Relaxed structures: InAl2NP2

Shear strain was applied to InAl2NP2 between [100] and [001]. The strain is the decrease of the right angle between them, in hundredths of a radian. Indices refer to the conventional cell of the ordered crystal (I-4m2). Only the atoms relaxed in the strained cells.

InAl2NP2 (I-4m2), relaxed in r2SCAN (VASP):
{"group": "I-4m2", "cell": {"a": 3.731, "c": 15.326}, "sites": [["Al", "4e", 0, 0, 0.1965], ["In", "2b", 0, 0, 0.5], ["N", "2c", 0, 0.5, 0.25], ["P", "4f", 0, 0.5, 0.6065]]}

InAl2NP2 (I-4m2), relaxed in MS2 (VASP):
{"group": "I-4m2", "cell": {"a": 3.732, "c": 15.278}, "sites": [["Al", "4e", 0, 0, 0.1971], ["In", "2b", 0, 0, 0.5], ["N", "2c", 0, 0.5, 0.25], ["P", "4f", 0, 0.5, 0.6072]]}

InAl2NP2 (I-4m2), +0.75% shear strain between [100] and [001], relaxed in r2SCAN (VASP):
{"group": "Cm", "cell": {"a": 15.744, "b": 3.731, "c": 3.731, "beta": 103.28}, "sites": [["Al", "2a", 0.1965, 0, 0.1973], ["Al", "2a", 0.3035, 0.5, 0.8022], ["In", "2a", 0.5, 0, 0.5033], ["N", "2a", 0.25, 0, 0.7497], ["P", "2a", 0.1065, 0.5, 0.1072], ["P", "2a", 0.3935, 0.5, 0.3903]]}

InAl2NP2 (I-4m2), +0.75% shear strain between [100] and [001], relaxed in PBEsol (VASP):
{"group": "Cm", "cell": {"a": 15.513, "b": 3.746, "c": 3.746, "beta": 103.54}, "sites": [["Al", "2a", 0.1986, 0, 0.1995], ["Al", "2a", 0.3014, 0.5, 0.8001], ["In", "2a", 0.5, 0, 0.5034], ["N", "2a", 0.25, 0, 0.7497], ["P", "2a", 0.1072, 0.5, 0.1079], ["P", "2a", 0.3928, 0.5, 0.3894]]}

InAl2NP2 (I-4m2), +1.5% shear strain between [100] and [001], relaxed in r2SCAN (VASP):
{"group": "Cm", "cell": {"a": 15.718, "b": 3.731, "c": 3.731, "beta": 102.87}, "sites": [["Al", "2a", 0.1965, 0, 0.198], ["Al", "2a", 0.3035, 0.5, 0.8008], ["In", "2a", 0.5, 0, 0.5068], ["N", "2a", 0.25, 0, 0.7493], ["P", "2a", 0.1065, 0.5, 0.1081], ["P", "2a", 0.3935, 0.5, 0.387]]}

InAl2NP2 (I-4m2), +1.5% shear strain between [100] and [001], relaxed in PBEsol (VASP):
{"group": "Cm", "cell": {"a": 15.486, "b": 3.746, "c": 3.746, "beta": 103.14}, "sites": [["Al", "2a", 0.1986, 0, 0.2002], ["Al", "2a", 0.3014, 0.5, 0.7986], ["In", "2a", 0.5, 0, 0.5071], ["N", "2a", 0.25, 0, 0.7492], ["P", "2a", 0.1072, 0.5, 0.1089], ["P", "2a", 0.3928, 0.5, 0.3859]]}

InAl2NP2 (I-4m2), +2.25% shear strain between [100] and [001], relaxed in r2SCAN (VASP):
{"group": "Cm", "cell": {"a": 15.691, "b": 3.731, "c": 3.731, "beta": 102.46}, "sites": [["Al", "2a", 0.1965, 0, 0.1987], ["Al", "2a", 0.3035, 0.5, 0.7994], ["In", "2a", 0.4999, 0, 0.5103], ["N", "2a", 0.25, 0, 0.7489], ["P", "2a", 0.1065, 0.5, 0.109], ["P", "2a", 0.3935, 0.5, 0.3837]]}

InAl2NP2 (I-4m2), +2.25% shear strain between [100] and [001], relaxed in PBEsol (VASP):
{"group": "Cm", "cell": {"a": 15.46, "b": 3.746, "c": 3.746, "beta": 102.73}, "sites": [["Al", "2a", 0.1986, 0, 0.201], ["Al", "2a", 0.3014, 0.5, 0.7972], ["In", "2a", 0.4999, 0, 0.5106], ["N", "2a", 0.25, 0, 0.7489], ["P", "2a", 0.1072, 0.5, 0.1097], ["P", "2a", 0.3929, 0.5, 0.3825]]}

InAl2NP2 (I-4m2), +2.25% shear strain between [100] and [001], relaxed in MS2 (VASP):
{"group": "Cm", "cell": {"a": 15.646, "b": 3.732, "c": 3.733, "beta": 102.51}, "sites": [["Al", "2a", 0.1971, 0, 0.1984], ["Al", "2a", 0.3029, 0.5, 0.7976], ["In", "2a", 0.4999, 0, 0.5128], ["N", "2a", 0.25, 0, 0.7482], ["P", "2a", 0.1071, 0.5, 0.1113], ["P", "2a", 0.3929, 0.5, 0.3817]]}
